Relaxed structures: CaAu5

In CaAu5, every Au atom was replaced by Cu or Ga. Each began in the structure of CaAu5, and the atoms and the lattice relaxed within its symmetry.

CaAu5 (F-43m), relaxed in PBE (VASP):
{"group": "F-43m", "cell": {"a": 7.861}, "sites": [["Au", "4d", 0.25, 0.25, 0.75], ["Au", "16e", 0.1247, 0.1247, 0.3753], ["Ca", "4a", 0, 0, 0]]}

CaCu5 (F-43m), relaxed in PBE (VASP):
{"group": "F-43m", "cell": {"a": 7.102}, "sites": [["Ca", "4a", 0, 0, 0], ["Cu", "4d", 0.25, 0.25, 0.75], ["Cu", "16e", 0.1239, 0.1239, 0.3761]]}

CaCu5 (F-43m), held on the lattice of CaAu5, relaxed in PBE (VASP):
{"group": "F-43m", "cell": {"a": 7.861}, "sites": [["Ca", "4a", 0, 0, 0], ["Cu", "4d", 0.25, 0.25, 0.75], ["Cu", "16e", 0.1224, 0.1224, 0.3776]]}
